Relaxed structures: ZrFe4Al8

In ZrFe4Al8, the spins of the Fe atoms were started parallel, alternating in sign from one plane of Fe to the next, or absent. Indices refer to the conventional cell of the ordered crystal (I4/mmm). The atoms, the lattice and the sizes of the moments relaxed in each state.

ZrFe4Al8 (I4/mmm), spins ferromagnetic, relaxed in PBEsol (VASP):
{"group": "I4/mmm", "cell": {"a": 8.511, "c": 4.934}, "sites": [["Al", "8i", 0, 0.337, 0], ["Al", "8j", 0, 0.2169, 0.5], ["Fe", "8f", 0.25, 0.25, 0.25], ["Zr", "2a", 0, 0, 0]]}

ZrFe4Al8 (I4/mmm), spins alternating (110) planes, relaxed in PBEsol (VASP):
{"group": "I4/mmm", "cell": {"a": 8.509, "c": 4.934}, "sites": [["Al", "8i", 0, 0.3371, 0], ["Al", "8j", 0, 0.2168, 0.5], ["Fe", "8f", 0.25, 0.25, 0.25], ["Zr", "2a", 0, 0, 0]]}

ZrFe4Al8 (I4/mmm), spins alternating (101) planes, relaxed in PBEsol (VASP):
{"group": "I4/mmm", "cell": {"a": 8.471, "c": 4.928}, "sites": [["Al", "8i", 0, 0.3369, 0], ["Al", "8j", 0, 0.2173, 0.5], ["Fe", "8f", 0.25, 0.25, 0.25], ["Zr", "2a", 0, 0, 0]]}

ZrFe4Al8 (I4/mmm), no spin, relaxed in PBEsol (VASP):
{"group": "I4/mmm", "cell": {"a": 8.471, "c": 4.927}, "sites": [["Al", "8i", 0, 0.337, 0], ["Al", "8j", 0, 0.2173, 0.5], ["Fe", "8f", 0.25, 0.25, 0.25], ["Zr", "2a", 0, 0, 0]]}
